Pb2CoSe2Te (P3m1)

Pb2CoSe2Te was built from Pb2MnSe2Te (P3m1; itself made from PbSe by substitution) by replacing Mn by Fe, then replacing Fe by Co.

The geometry is from PBEsol (VASP, 500 eV cutoff) under symmetry constraints. Single-point runs followed with r2SCAN (VASP). Values from the machine-learned potential MACE-MPA-0 follow a separate relaxation.

Computing times, on virtual CPUs of a shared server
Method | k-points | One run
PBEsol (VASP) | 10×10×4 | 3 min on 2 CPUs
r2SCAN (VASP) | 10×10×4 | 6.5 min on 4 CPUs
MACE-MPA-0 | n/a | under 1 s on 1 CPU
One run is the wall time to compute the 6-atom cell from scratch, at fixed geometry with those k-points, plus any analysis of its bands, orbitals and charges, which differs between methods.

The density of states is a broadened average over interpolated bands, and can be 20% or more from the value at the Fermi level itself. The properties listed below are for a state with no moment on Co.

data_Pb2CoSe2Te
_symmetry_space_group_name_H-M 'P3m1'
_symmetry_Int_Tables_number 156
_cell_length_a 3.76
_cell_length_b 3.76
_cell_length_c 11.635
_cell_angle_alpha 90
_cell_angle_beta 90
_cell_angle_gamma 120
loop_
_atom_site_label
_atom_site_fract_x
_atom_site_fract_y
_atom_site_fract_z
Co1 0.3333 0.6667 0.6487
Se1 0.3333 0.6667 0.1807
Se2 0 0 0.5553
Te1 0.6667 0.3333 0.7608
Pb1 0 0 0.0032
Pb2 0.6667 0.3333 0.3513

Property | PBEsol | MACE-MPA-0 | r2SCAN
Formation energy (eV/atom) | −0.262 | −0.250 | n/a
Volume per atom (Å³) | 23.75 | 25.18 | n/a
Bulk modulus (GPa) | n/a | 47 | n/a
Density of states at E_F (states/eV per atom) | 0.40 | n/a | 0.28

It has no band gap in PBEsol.

At 0 K, MACE-MPA-0 finds no imaginary vibration in a supercell of 24 atoms.